Relaxed structures: K2Cd2OSe2

Biaxial strain was applied to K2Cd2OSe2 in the (010) plane. Positive strain is tensile. Indices refer to the conventional cell of the ordered crystal (C2/m). The atoms and the rest of the lattice relaxed, so that the only stress is the imposed one.

K2Cd2OSe2 (C2/m), relaxed in vdW-DF-cx (VASP):
{"group": "C2/m", "cell": {"a": 13.035, "b": 4.199, "c": 7.467, "beta": 121.04}, "sites": [["Cd", "4i", 0.1826, 0, 0.0824], ["K", "4i", 0.0469, 0.5, 0.2853], ["O", "2a", 0, 0, 0], ["Se", "4i", 0.182, 0, 0.709]]}

K2Cd2OSe2 (C2/m), relaxed in r2SCAN+rVV10 (our DFT code):
{"group": "C2/m", "cell": {"a": 12.977, "b": 4.193, "c": 7.392, "beta": 120.93}, "sites": [["Cd", "4i", 0.1816, 0, 0.0837], ["K", "4i", 0.0462, 0.5, 0.2876], ["O", "2a", 0, 0, 0], ["Se", "4i", 0.1832, 0, 0.7091]]}

K2Cd2OSe2 (C2/m), relaxed in MS-PBEl (VASP):
{"group": "C2/m", "cell": {"a": 13.264, "b": 4.277, "c": 7.784, "beta": 121.2}, "sites": [["Cd", "4i", 0.1804, 0, 0.0761], ["K", "4i", 0.0503, 0.5, 0.2875], ["O", "2a", 0, 0, 0], ["Se", "4i", 0.1876, 0, 0.7239]]}

K2Cd2OSe2 (C2/m), relaxed in sX-LDA (VASP):
{"group": "C2/m", "cell": {"a": 12.998, "b": 4.145, "c": 7.311, "beta": 121.52}, "sites": [["Cd", "4i", 0.1804, 0, 0.0824], ["K", "4i", 0.0482, 0.5, 0.2867], ["O", "2a", 0, 0, 0], ["Se", "4i", 0.1831, 0, 0.7093]]}

K2Cd2OSe2 (C2/m), relaxed in LDA (CP2K):
{"group": "C2/m", "cell": {"a": 12.881, "b": 4.117, "c": 7.295, "beta": 121.35}, "sites": [["Cd", "4i", 0.1828, 0, 0.0828], ["K", "4i", 0.0478, 0.5, 0.2836], ["O", "2a", 0, 0, 0], ["Se", "4i", 0.1799, 0, 0.7037]]}

K2Cd2OSe2 (C2/m), -3% biaxial strain in the (010) plane, relaxed in HSE06 (our DFT code):
{"group": "C2/m", "cell": {"a": 12.765, "b": 4.304, "c": 7.384, "beta": 121.43}, "sites": [["Cd", "4i", 0.1842, 0, 0.0862], ["K", "4i", 0.0464, 0.5, 0.2863], ["O", "2a", 0, 0, 0], ["Se", "4i", 0.184, 0, 0.7107]]}

K2Cd2OSe2 (C2/m), -3% biaxial strain in the (010) plane, relaxed in PBEsol (our DFT code):
{"group": "C2/m", "cell": {"a": 12.597, "b": 4.254, "c": 7.269, "beta": 121.44}, "sites": [["Cd", "4i", 0.1866, 0, 0.0881], ["K", "4i", 0.0454, 0.5, 0.283], ["O", "2a", 0, 0, 0], ["Se", "4i", 0.1806, 0, 0.7038]]}

K2Cd2OSe2 (C2/m), -3% biaxial strain in the (010) plane, relaxed in r2SCAN (our DFT code):
{"group": "C2/m", "cell": {"a": 12.703, "b": 4.296, "c": 7.294, "beta": 121.2}, "sites": [["Cd", "4i", 0.1854, 0, 0.0894], ["K", "4i", 0.0441, 0.5, 0.2844], ["O", "2a", 0, 0, 0], ["Se", "4i", 0.1828, 0, 0.7058]]}

K2Cd2OSe2 (C2/m), -3% biaxial strain in the (010) plane, relaxed in r2SCAN+rVV10 (our DFT code):
{"group": "C2/m", "cell": {"a": 12.59, "b": 4.275, "c": 7.172, "beta": 120.94}, "sites": [["Cd", "4i", 0.1867, 0, 0.0925], ["K", "4i", 0.0418, 0.5, 0.2828], ["O", "2a", 0, 0, 0], ["Se", "4i", 0.1816, 0, 0.7004]]}

K2Cd2OSe2 (C2/m), -3% biaxial strain in the (010) plane, relaxed in MS-PBEl (VASP):
{"group": "C2/m", "cell": {"a": 12.865, "b": 4.337, "c": 7.553, "beta": 121.18}, "sites": [["Cd", "4i", 0.1853, 0, 0.0839], ["K", "4i", 0.0471, 0.5, 0.2856], ["O", "2a", 0, 0, 0], ["Se", "4i", 0.1848, 0, 0.7148]]}

K2Cd2OSe2 (C2/m), -1.5% biaxial strain in the (010) plane, relaxed in HSE06 (our DFT code):
{"group": "C2/m", "cell": {"a": 12.963, "b": 4.268, "c": 7.498, "beta": 121.43}, "sites": [["Cd", "4i", 0.1817, 0, 0.0821], ["K", "4i", 0.0484, 0.5, 0.2881], ["O", "2a", 0, 0, 0], ["Se", "4i", 0.1852, 0, 0.7152]]}

K2Cd2OSe2 (C2/m), -1.5% biaxial strain in the (010) plane, relaxed in PBEsol (our DFT code):
{"group": "C2/m", "cell": {"a": 12.792, "b": 4.216, "c": 7.381, "beta": 121.44}, "sites": [["Cd", "4i", 0.1841, 0, 0.084], ["K", "4i", 0.0474, 0.5, 0.2849], ["O", "2a", 0, 0, 0], ["Se", "4i", 0.1817, 0, 0.7085]]}

K2Cd2OSe2 (C2/m), -1.5% biaxial strain in the (010) plane, relaxed in r2SCAN (our DFT code):
{"group": "C2/m", "cell": {"a": 12.899, "b": 4.257, "c": 7.407, "beta": 121.2}, "sites": [["Cd", "4i", 0.1829, 0, 0.0851], ["K", "4i", 0.0462, 0.5, 0.2866], ["O", "2a", 0, 0, 0], ["Se", "4i", 0.1837, 0, 0.7101]]}

K2Cd2OSe2 (C2/m), -1.5% biaxial strain in the (010) plane, relaxed in r2SCAN+rVV10 (our DFT code):
{"group": "C2/m", "cell": {"a": 12.785, "b": 4.233, "c": 7.283, "beta": 120.94}, "sites": [["Cd", "4i", 0.1841, 0, 0.0879], ["K", "4i", 0.0442, 0.5, 0.2855], ["O", "2a", 0, 0, 0], ["Se", "4i", 0.1823, 0, 0.7047]]}

K2Cd2OSe2 (C2/m), -1.5% biaxial strain in the (010) plane, relaxed in MS-PBEl (VASP):
{"group": "C2/m", "cell": {"a": 13.064, "b": 4.306, "c": 7.67, "beta": 121.18}, "sites": [["Cd", "4i", 0.1828, 0, 0.0801], ["K", "4i", 0.0486, 0.5, 0.2866], ["O", "2a", 0, 0, 0], ["Se", "4i", 0.1861, 0, 0.7194]]}

K2Cd2OSe2 (C2/m), +1.5% biaxial strain in the (010) plane, relaxed in HSE06 (our DFT code):
{"group": "C2/m", "cell": {"a": 13.357, "b": 4.207, "c": 7.727, "beta": 121.43}, "sites": [["Cd", "4i", 0.1769, 0, 0.0741], ["K", "4i", 0.0522, 0.5, 0.2905], ["O", "2a", 0, 0, 0], ["Se", "4i", 0.1883, 0, 0.7245]]}

K2Cd2OSe2 (C2/m), +1.5% biaxial strain in the (010) plane, relaxed in PBEsol (our DFT code):
{"group": "C2/m", "cell": {"a": 13.182, "b": 4.15, "c": 7.606, "beta": 121.44}, "sites": [["Cd", "4i", 0.1791, 0, 0.076], ["K", "4i", 0.0509, 0.5, 0.2874], ["O", "2a", 0, 0, 0], ["Se", "4i", 0.1846, 0, 0.7182]]}

K2Cd2OSe2 (C2/m), +1.5% biaxial strain in the (010) plane, relaxed in r2SCAN (our DFT code):
{"group": "C2/m", "cell": {"a": 13.292, "b": 4.188, "c": 7.632, "beta": 121.2}, "sites": [["Cd", "4i", 0.178, 0, 0.0767], ["K", "4i", 0.0501, 0.5, 0.2897], ["O", "2a", 0, 0, 0], ["Se", "4i", 0.1863, 0, 0.7191]]}

K2Cd2OSe2 (C2/m), +1.5% biaxial strain in the (010) plane, relaxed in r2SCAN+rVV10 (our DFT code):
{"group": "C2/m", "cell": {"a": 13.174, "b": 4.157, "c": 7.505, "beta": 120.94}, "sites": [["Cd", "4i", 0.1791, 0, 0.0793], ["K", "4i", 0.0483, 0.5, 0.2895], ["O", "2a", 0, 0, 0], ["Se", "4i", 0.1844, 0, 0.7136]]}

K2Cd2OSe2 (C2/m), +1.5% biaxial strain in the (010) plane, relaxed in MS-PBEl (VASP):
{"group": "C2/m", "cell": {"a": 13.462, "b": 4.251, "c": 7.903, "beta": 121.18}, "sites": [["Cd", "4i", 0.1784, 0, 0.0733], ["K", "4i", 0.0514, 0.5, 0.2872], ["O", "2a", 0, 0, 0], ["Se", "4i", 0.1891, 0, 0.7288]]}

K2Cd2OSe2 (C2/m), +3% biaxial strain in the (010) plane, relaxed in HSE06 (our DFT code):
{"group": "C2/m", "cell": {"a": 13.555, "b": 4.182, "c": 7.841, "beta": 121.43}, "sites": [["Cd", "4i", 0.1747, 0, 0.0703], ["K", "4i", 0.0539, 0.5, 0.2907], ["O", "2a", 0, 0, 0], ["Se", "4i", 0.1901, 0, 0.7293]]}

K2Cd2OSe2 (C2/m), +3% biaxial strain in the (010) plane, relaxed in PBEsol (our DFT code):
{"group": "C2/m", "cell": {"a": 13.377, "b": 4.123, "c": 7.719, "beta": 121.44}, "sites": [["Cd", "4i", 0.1768, 0, 0.0722], ["K", "4i", 0.0525, 0.5, 0.2877], ["O", "2a", 0, 0, 0], ["Se", "4i", 0.1865, 0, 0.7231]]}

K2Cd2OSe2 (C2/m), +3% biaxial strain in the (010) plane, relaxed in r2SCAN (our DFT code):
{"group": "C2/m", "cell": {"a": 13.488, "b": 4.159, "c": 7.745, "beta": 121.2}, "sites": [["Cd", "4i", 0.1757, 0, 0.0727], ["K", "4i", 0.0519, 0.5, 0.2904], ["O", "2a", 0, 0, 0], ["Se", "4i", 0.188, 0, 0.7238]]}

K2Cd2OSe2 (C2/m), +3% biaxial strain in the (010) plane, relaxed in vdW-DF-cx (VASP):
{"group": "C2/m", "cell": {"a": 13.427, "b": 4.135, "c": 7.692, "beta": 121.04}, "sites": [["Cd", "4i", 0.1778, 0, 0.0743], ["K", "4i", 0.0503, 0.5, 0.2876], ["O", "2a", 0, 0, 0], ["Se", "4i", 0.1849, 0, 0.7186]]}

K2Cd2OSe2 (C2/m), +3% biaxial strain in the (010) plane, relaxed in r2SCAN+rVV10 (our DFT code):
{"group": "C2/m", "cell": {"a": 13.369, "b": 4.124, "c": 7.616, "beta": 120.94}, "sites": [["Cd", "4i", 0.1767, 0, 0.0751], ["K", "4i", 0.0503, 0.5, 0.2909], ["O", "2a", 0, 0, 0], ["Se", "4i", 0.1858, 0, 0.7181]]}

K2Cd2OSe2 (C2/m), +3% biaxial strain in the (010) plane, relaxed in MS-PBEl (VASP):
{"group": "C2/m", "cell": {"a": 13.661, "b": 4.23, "c": 8.02, "beta": 121.18}, "sites": [["Cd", "4i", 0.176, 0, 0.0692], ["K", "4i", 0.0527, 0.5, 0.2864], ["O", "2a", 0, 0, 0], ["Se", "4i", 0.1913, 0, 0.7338]]}

K2Cd2OSe2 (C2/m), +3% biaxial strain in the (010) plane, relaxed in sX-LDA (VASP):
{"group": "C2/m", "cell": {"a": 13.388, "b": 4.084, "c": 7.54, "beta": 121.54}, "sites": [["Cd", "4i", 0.1755, 0, 0.0732], ["K", "4i", 0.0528, 0.5, 0.2896], ["O", "2a", 0, 0, 0], ["Se", "4i", 0.1865, 0, 0.7189]]}

K2Cd2OSe2 (C2/m), +3% biaxial strain in the (010) plane, relaxed in LDA (CP2K):
{"group": "C2/m", "cell": {"a": 13.267, "b": 4.054, "c": 7.514, "beta": 121.35}, "sites": [["Cd", "4i", 0.178, 0, 0.0746], ["K", "4i", 0.0513, 0.5, 0.2857], ["O", "2a", 0, 0, 0], ["Se", "4i", 0.1831, 0, 0.7136]]}

K2Cd2OSe2 (C2/m), +3% biaxial strain in the (010) plane, other dimensions held, relaxed in HSE06 (our DFT code):
{"group": "C2/m", "cell": {"a": 13.555, "b": 4.236, "c": 7.841, "beta": 121.43}, "sites": [["Cd", "4i", 0.1748, 0, 0.0704], ["K", "4i", 0.0537, 0.5, 0.2892], ["O", "2a", 0, 0, 0], ["Se", "4i", 0.1919, 0, 0.7312]]}

K2Cd2OSe2 (C2/m), +3% biaxial strain in the (010) plane, other dimensions held, relaxed in PBEsol (our DFT code):
{"group": "C2/m", "cell": {"a": 13.377, "b": 4.181, "c": 7.719, "beta": 121.44}, "sites": [["Cd", "4i", 0.1769, 0, 0.0725], ["K", "4i", 0.0522, 0.5, 0.2862], ["O", "2a", 0, 0, 0], ["Se", "4i", 0.1884, 0, 0.7252]]}

K2Cd2OSe2 (C2/m), +3% biaxial strain in the (010) plane, other dimensions held, relaxed in r2SCAN (our DFT code):
{"group": "C2/m", "cell": {"a": 13.488, "b": 4.22, "c": 7.745, "beta": 121.2}, "sites": [["Cd", "4i", 0.1759, 0, 0.073], ["K", "4i", 0.0517, 0.5, 0.2889], ["O", "2a", 0, 0, 0], ["Se", "4i", 0.1899, 0, 0.7259]]}

K2Cd2OSe2 (C2/m), +3% biaxial strain in the (010) plane, other dimensions held, relaxed in r2SCAN+rVV10 (our DFT code):
{"group": "C2/m", "cell": {"a": 13.369, "b": 4.194, "c": 7.616, "beta": 120.94}, "sites": [["Cd", "4i", 0.177, 0, 0.0756], ["K", "4i", 0.05, 0.5, 0.2894], ["O", "2a", 0, 0, 0], ["Se", "4i", 0.1879, 0, 0.7203]]}

K2Cd2OSe2 (C2/m), +3% biaxial strain in the (010) plane, other dimensions held, relaxed in MS-PBEl (VASP):
{"group": "C2/m", "cell": {"a": 13.661, "b": 4.277, "c": 8.02, "beta": 121.18}, "sites": [["Cd", "4i", 0.1762, 0, 0.0693], ["K", "4i", 0.0523, 0.5, 0.2848], ["O", "2a", 0, 0, 0], ["Se", "4i", 0.1928, 0, 0.7354]]}
